Crystal record: Pt3Au6ZnHg2 (Cmm2)

Pt3Au6ZnHg2 was modelled from PtAu2Zn (P4mm) by replacing 66.7% of the Zn by Hg in an ordered pattern.

How was it computed?
The geometry is from r2SCAN (our DFT code, 500 eV cutoff) under symmetry constraints. Values from PBEsol (our DFT code), the machine-learned potential PET-OMat-S and BEEF-vdW (VASP) follow a separate relaxation.

Computing times, on virtual CPUs of a shared AMD EPYC server
Method | k-points | One run
r2SCAN (our DFT code) | 8×8×4 | 3.8 min on 1 CPU
r2SCAN (VASP) | 8×8×4 | not given
PBEsol (our DFT code) | 8×8×4 | 2.8 min on 1 CPU
BEEF-vdW (VASP) | 8×8×4 | not given
r2SCAN+D3(BJ) (our DFT code) | 8×8×4 | 85 s on 2 CPUs
PET-OMat-S | n/a | under 1 s on 1 CPU
One run is the wall time to compute the 12-atom cell from scratch, at fixed geometry with those k-points, plus any analysis of its bands, orbitals and charges, which differs between methods.

BEEF-vdW is a GGA with nonlocal correlation for dispersion forces, fitted with surface chemistry in mind. The density of states is a broadened average over interpolated bands, and can be 20% or more from the value at the Fermi level itself.

Where are the atoms?
Orthorhombic, Cmm2 (No. 35), with a = 4.098 Å, b = 12.391 Å, c = 8.136 Å
Hg 4e (0, 0.1608, 0.222)
Zn 2b (0, 1/2, 0.178)
Pt 4e (0, 0.3334, 0.979), 2a (0, 0, 0.979)
Au 4e (0, 0.3364, 0.480), 2a (0, 0, 0.477), 4e (0, 0.1666, 0.735), 2b (0, 1/2, 0.735)

What does the calculation predict?
Property | r2SCAN | PBEsol | PET-OMat-S | BEEF-vdW
Formation energy (eV/atom) | −0.042 | −0.047 | −0.030 | 0.013
Volume per atom (Å³) | 17.21 | 16.71 | 17.66 | 18.34
Bulk modulus (GPa) | n/a | 164 | 125 | n/a
Density of states within 0.4 eV of E_F (states/eV per atom) | 0.30 | 0.32 | n/a | 0.33
Shear modulus (GPa) | n/a | 31 | 18 | n/a
Debye temperature from elasticity (K) | n/a | 170 | 132 | n/a

It has no band gap in r2SCAN.

What is known of its stability?
At 0 K, r2SCAN finds no imaginary vibration at the zone centre. Its r2SCAN energy of mixing from PtAu2Zn and PtAu2Hg in the P4mm structure is +14 meV/atom.